Relaxed structures: InGaP2

Hydrostatic pressure was applied to InGaP2. The atoms and the lattice relaxed at each pressure.

InGaP2 (Cm), relaxed in PBE+D3 (SIESTA):
{"group": "Cm", "cell": {"a": 7.001, "b": 12.171, "c": 6.989, "beta": 109.06}, "sites": [["Ga", "2a", 0.1654, 0.5, 0.9987], ["Ga", "4b", 0.1666, 0.3372, 0.4995], ["In", "2a", 0.1663, 0, 0.4995], ["In", "4b", 0.1664, 0.1709, 0.0008], ["P", "2a", 0.2747, 0.5, 0.3646], ["P", "2a", 0.3076, 0, 0.8851], ["P", "4b", 0.2813, 0.3437, 0.8626], ["P", "4b", 0.3036, 0.1772, 0.3881]]}

InGaP2 (Cm), at 0.5 GPa, relaxed in PBEsol (VASP):
{"group": "Cm", "cell": {"a": 6.9, "b": 11.99, "c": 6.887, "beta": 109.09}, "sites": [["Ga", "2a", 0.1657, 0.5, 0.9988], ["Ga", "4b", 0.1666, 0.3372, 0.4995], ["In", "2a", 0.1661, 0, 0.4993], ["In", "4b", 0.1664, 0.1709, 0.0008], ["P", "2a", 0.2741, 0.5, 0.3643], ["P", "2a", 0.3083, 0, 0.8854], ["P", "4b", 0.2809, 0.344, 0.8621], ["P", "4b", 0.304, 0.1775, 0.3886]]}

InGaP2 (Cm), at 0.5 GPa, relaxed in PBE+D3 (SIESTA):
{"group": "Cm", "cell": {"a": 6.985, "b": 12.143, "c": 6.973, "beta": 109.05}, "sites": [["Ga", "2a", 0.1655, 0.5, 0.9987], ["Ga", "4b", 0.1666, 0.3372, 0.4995], ["In", "2a", 0.1662, 0, 0.4994], ["In", "4b", 0.1665, 0.1709, 0.0008], ["P", "2a", 0.2747, 0.5, 0.3646], ["P", "2a", 0.3076, 0, 0.8851], ["P", "4b", 0.2813, 0.3437, 0.8626], ["P", "4b", 0.3036, 0.1772, 0.3882]]}

InGaP2 (Cm), at 1 GPa, relaxed in PBEsol (VASP):
{"group": "Cm", "cell": {"a": 6.885, "b": 11.965, "c": 6.872, "beta": 109.08}, "sites": [["Ga", "2a", 0.1657, 0.5, 0.9989], ["Ga", "4b", 0.1666, 0.3372, 0.4995], ["In", "2a", 0.166, 0, 0.4992], ["In", "4b", 0.1664, 0.1709, 0.0009], ["P", "2a", 0.274, 0.5, 0.3643], ["P", "2a", 0.3083, 0, 0.8854], ["P", "4b", 0.2809, 0.344, 0.8621], ["P", "4b", 0.3041, 0.1775, 0.3887]]}

InGaP2 (Cm), at 1 GPa, relaxed in PBE+D3 (SIESTA):
{"group": "Cm", "cell": {"a": 6.969, "b": 12.116, "c": 6.957, "beta": 109.06}, "sites": [["Ga", "2a", 0.1655, 0.5, 0.9988], ["Ga", "4b", 0.1666, 0.3372, 0.4995], ["In", "2a", 0.1661, 0, 0.4993], ["In", "4b", 0.1665, 0.171, 0.0008], ["P", "2a", 0.2746, 0.5, 0.3645], ["P", "2a", 0.3076, 0, 0.8851], ["P", "4b", 0.2814, 0.3438, 0.8625], ["P", "4b", 0.3036, 0.1772, 0.3883]]}

InGaP2 (Cm), at 1.5 GPa, relaxed in PBEsol (VASP):
{"group": "Cm", "cell": {"a": 6.87, "b": 11.94, "c": 6.857, "beta": 109.07}, "sites": [["Ga", "2a", 0.1658, 0.5, 0.9989], ["Ga", "4b", 0.1666, 0.3373, 0.4994], ["In", "2a", 0.1659, 0, 0.4992], ["In", "4b", 0.1664, 0.171, 0.0009], ["P", "2a", 0.274, 0.5, 0.3642], ["P", "2a", 0.3083, 0, 0.8854], ["P", "4b", 0.2809, 0.3441, 0.862], ["P", "4b", 0.3041, 0.1775, 0.3888]]}

InGaP2 (Cm), at 1.5 GPa, relaxed in PBE+D3 (SIESTA):
{"group": "Cm", "cell": {"a": 6.954, "b": 12.089, "c": 6.941, "beta": 109.06}, "sites": [["Ga", "2a", 0.1656, 0.5, 0.9988], ["Ga", "4b", 0.1666, 0.3372, 0.4995], ["In", "2a", 0.166, 0, 0.4992], ["In", "4b", 0.1665, 0.171, 0.0008], ["P", "2a", 0.2745, 0.5, 0.3645], ["P", "2a", 0.3077, 0, 0.8852], ["P", "4b", 0.2814, 0.3438, 0.8625], ["P", "4b", 0.3037, 0.1773, 0.3883]]}

InGaP2 (Cm), at 2 GPa, relaxed in PBEsol (VASP):
{"group": "Cm", "cell": {"a": 6.856, "b": 11.917, "c": 6.843, "beta": 109.07}, "sites": [["Ga", "2a", 0.1658, 0.5, 0.999], ["Ga", "4b", 0.1666, 0.3373, 0.4994], ["In", "2a", 0.1658, 0, 0.4991], ["In", "4b", 0.1664, 0.171, 0.0009], ["P", "2a", 0.2739, 0.5, 0.3642], ["P", "2a", 0.3083, 0, 0.8855], ["P", "4b", 0.2809, 0.3441, 0.862], ["P", "4b", 0.3042, 0.1776, 0.3889]]}

InGaP2 (Cm), at 2 GPa, relaxed in PBE+D3 (SIESTA):
{"group": "Cm", "cell": {"a": 6.939, "b": 12.064, "c": 6.926, "beta": 109.06}, "sites": [["Ga", "2a", 0.1656, 0.5, 0.9989], ["Ga", "4b", 0.1666, 0.3373, 0.4995], ["In", "2a", 0.1659, 0, 0.4991], ["In", "4b", 0.1665, 0.171, 0.0009], ["P", "2a", 0.2744, 0.5, 0.3644], ["P", "2a", 0.3076, 0, 0.8852], ["P", "4b", 0.2814, 0.3439, 0.8624], ["P", "4b", 0.3037, 0.1773, 0.3884]]}
